Hexagonal Ho10CoGa3 from first principles

The starting structure is that of Y10RuAl3 (P63/mmc), with Y replaced by Ho, Ru replaced by Co, and Al replaced by Ga.

VASP relaxed the atoms and the lattice in PBE, with PBE PAW potentials (Co, Ga_d, Ho_3), a 520 eV cutoff, Gaussian smearing of 0.1 eV and 3×3×3 k-points along the computed cell's own vectors. The spins are collinear and spin–orbit coupling is left out, so no moment has an orbital part. An atom's moment is the part within a sphere round it, so the atoms' moments needn't add up to the cell's.

Computing times, on virtual CPUs of a shared Intel Xeon server
Method | k-points | Work | Runs | Total CPU time
PBE (VASP) | 3×3×3 | 1 cell of 28 atoms, relaxed | 3 | 4.2 h
A total includes any relaxation, mostly from another method's geometry, and further runs for band edges, spin states, other properties or references, whose cells and meshes can differ.

The 4f electrons of Ho are frozen in the core, as in Ho³⁺, so no computed moment includes theirs. By Hund's rules the free ion has 10 μB, from spin and orbit together, and a crystal's field can lower that. The PBE formation energy is against the pure elements, each relaxed by the same method, and has no fitted corrections. In a test on known compounds, such values lay typically 0.05 eV per atom from measured enthalpies, and over 0.18 in one case of ten. It doesn't show whether the crystal is stable against other compounds.

The crystal is hexagonal (P63/mmc). Its 28-atom cell in extended XYZ format, in Å:
28
Lattice="9.4471 0 0 -4.7235 8.1814 0 0 0 9.3704" pbc="T T T"
Co 0 5.454 2.343
Co 4.724 2.727 7.028
Ga 1.65 0.952 2.343
Ga 0 1.905 7.028
Ga 7.797 0.952 2.343
Ga 3.074 7.229 7.028
Ga 4.724 6.276 2.343
Ga -3.074 7.229 7.028
Ho 0 3.423 0.585
Ho 6.483 1.711 5.271
Ho 1.76 6.47 0.585
Ho 4.724 4.759 5.271
Ho -1.76 6.47 0.585
Ho 2.964 1.711 5.271
Ho 1.76 6.47 4.1
Ho 6.483 1.711 8.785
Ho 0 3.423 4.1
Ho 2.964 1.711 8.785
Ho -1.76 6.47 4.1
Ho 4.724 4.759 8.785
Ho 4.724 0.69 2.343
Ho 1.765 4.436 7.028
Ho 6.488 3.746 2.343
Ho 0 7.492 7.028
Ho 2.959 3.746 2.343
Ho -1.765 4.436 7.028
Ho 0 0 0
Ho 0 0 4.685

Spin moments in μB, without the 4f electrons of Ho, in the same order of atoms:
PBE: 0.00 0.00 0.00 0.00 0.00 0.00 0.00 0.00 0.00 0.00 0.00 0.00 0.00 0.00 0.00 0.00 0.00 0.00 0.00 0.00 0.00 0.00 0.00 0.00 0.00 0.00 0.00 0.00

Property | Method and value
Net spin moment of the 28-atom cell, without the 4f electrons of Ho | PBE gives 0.00 μB
Formation energy | PBE gives −0.336 eV/atom
Volume | PBE gives 25.87 Å³ per atom

In PBE the state given has no atom with a moment of 0.1 μB or more, and no gap or one of under 0.1 eV. Its spins started with sizes of 2.5 μB on Co. The crystal was first relaxed from a start with parallel spins, and one other pattern of signs was then tried at that geometry. That ended with much the same moments as the first. An order that wasn't tried may lie lower. The relaxation kept the symmetry of the atoms and their starting spins. Any distortions of under 0.02 Å were then averaged out.